Relaxed structures: WMoS2Te2

A uniaxial stress strained WMoS2Te2 along [0001]. Positive strain is tensile. Indices refer to the conventional cell of the ordered crystal (P-6m2). The atoms and the rest of the lattice relaxed, so that the only stress is the imposed one.

WMoS2Te2 (P-6m2), -1% uniaxial strain along [0001], relaxed in PBE+D3(BJ) (VASP):
{"group": "P-6m2", "cell": {"a": 3.318, "c": 12.739}, "sites": [["Mo", "1e", "2/3", "1/3", 0], ["S", "2h", "1/3", "2/3", 0.1186], ["Te", "2i", "2/3", "1/3", 0.3506], ["W", "1d", "1/3", "2/3", 0.5]]}

WMoS2Te2 (P-6m2), -0.5% uniaxial strain along [0001], relaxed in PBE+D3(BJ) (VASP):
{"group": "P-6m2", "cell": {"a": 3.317, "c": 12.803}, "sites": [["Mo", "1e", "2/3", "1/3", 0], ["S", "2h", "1/3", "2/3", 0.1181], ["Te", "2i", "2/3", "1/3", 0.3512], ["W", "1d", "1/3", "2/3", 0.5]]}

WMoS2Te2 (P-6m2), +0.5% uniaxial strain along [0001], relaxed in PBE+D3(BJ) (VASP):
{"group": "P-6m2", "cell": {"a": 3.315, "c": 12.932}, "sites": [["Mo", "1e", "2/3", "1/3", 0], ["S", "2h", "1/3", "2/3", 0.1171], ["Te", "2i", "2/3", "1/3", 0.3524], ["W", "1d", "1/3", "2/3", 0.5]]}

WMoS2Te2 (P-6m2), +1% uniaxial strain along [0001], relaxed in PBE+D3(BJ) (VASP):
{"group": "P-6m2", "cell": {"a": 3.314, "c": 12.996}, "sites": [["Mo", "1e", "2/3", "1/3", 0], ["S", "2h", "1/3", "2/3", 0.1166], ["Te", "2i", "2/3", "1/3", 0.353], ["W", "1d", "1/3", "2/3", 0.5]]}

WMoS2Te2 (P-6m2), +1% uniaxial strain along [0001], other dimensions held, relaxed in PBE+D3(BJ) (VASP):
{"group": "P-6m2", "cell": {"a": 3.316, "c": 12.996}, "sites": [["Mo", "1e", "2/3", "1/3", 0], ["S", "2h", "1/3", "2/3", 0.1165], ["Te", "2i", "2/3", "1/3", 0.3531], ["W", "1d", "1/3", "2/3", 0.5]]}
